Relaxed structures: TiNbO4

In TiNbO4, every Nb atom was replaced by V or Ta. Each began in the structure of TiNbO4, and the atoms and the lattice relaxed within its symmetry.

TiVO4 (Cmmm), held on the lattice of TiNbO4, spin-polarized, relaxed in PBE (Quantum ESPRESSO):
{"group": "Cmmm", "cell": {"a": 6.682, "b": 6.823, "c": 2.984}, "sites": [["O", "4h", 0.1929, 0, 0.5], ["O", "4i", 0, 0.3136, 0], ["Ti", "2a", 0, 0, 0], ["V", "2c", 0, 0.5, 0.5]]}
